Relaxed structures: Ga6AlN7

Biaxial strain was applied to Ga6AlN7 in the (100) plane. Positive strain is tensile. Indices refer to the conventional cell of the ordered crystal (C2/m). On the cubic axes of the simpler crystal in which Al and Ga aren't told apart, (100) is of the type {310}. The atoms and the rest of the lattice relaxed, so that the only stress is the imposed one.

Ga6AlN7 (C2/m), -0.5% biaxial strain in the (100) plane, relaxed in PBE:
{"group": "C2/m", "cell": {"a": 9.523, "b": 4.218, "c": 6.676, "beta": 97.85}, "sites": [["Al", "2a", 0, 0, 0], ["Ga", "4i", 0.0727, 0.5, 0.7165], ["Ga", "4i", 0.142, 0, 0.4293], ["Ga", "4i", 0.2134, 0.5, 0.1421], ["N", "2b", 0, 0.5, 0], ["N", "4i", 0.0704, 0, 0.7207], ["N", "4i", 0.1431, 0.5, 0.4312], ["N", "4i", 0.2085, 0, 0.1393]]}

Ga6AlN7 (C2/m), +0.5% biaxial strain in the (100) plane, relaxed in PBE:
{"group": "C2/m", "cell": {"a": 9.454, "b": 4.261, "c": 6.743, "beta": 98.4}, "sites": [["Al", "2a", 0, 0, 0], ["Ga", "4i", 0.0729, 0.5, 0.7166], ["Ga", "4i", 0.142, 0, 0.429], ["Ga", "4i", 0.2135, 0.5, 0.142], ["N", "2b", 0, 0.5, 0], ["N", "4i", 0.0702, 0, 0.7212], ["N", "4i", 0.1432, 0.5, 0.4312], ["N", "4i", 0.209, 0, 0.1394]]}

Ga6AlN7 (C2/m), +1% biaxial strain in the (100) plane, relaxed in PBE:
{"group": "C2/m", "cell": {"a": 9.422, "b": 4.282, "c": 6.776, "beta": 98.68}, "sites": [["Al", "2a", 0, 0, 0], ["Ga", "4i", 0.073, 0.5, 0.7166], ["Ga", "4i", 0.1421, 0, 0.4287], ["Ga", "4i", 0.2135, 0.5, 0.142], ["N", "2b", 0, 0.5, 0], ["N", "4i", 0.0701, 0, 0.7214], ["N", "4i", 0.1432, 0.5, 0.4312], ["N", "4i", 0.2092, 0, 0.1395]]}

Ga6AlN7 (C2/m), +1% biaxial strain in the (100) plane, other dimensions held, relaxed in PBE:
{"group": "C2/m", "cell": {"a": 9.49, "b": 4.282, "c": 6.776, "beta": 98.2}, "sites": [["Al", "2a", 0, 0, 0], ["Ga", "4i", 0.0729, 0.5, 0.7166], ["Ga", "4i", 0.1421, 0, 0.4289], ["Ga", "4i", 0.2135, 0.5, 0.1419], ["N", "2b", 0, 0.5, 0], ["N", "4i", 0.0702, 0, 0.7212], ["N", "4i", 0.1432, 0.5, 0.4313], ["N", "4i", 0.2089, 0, 0.1393]]}
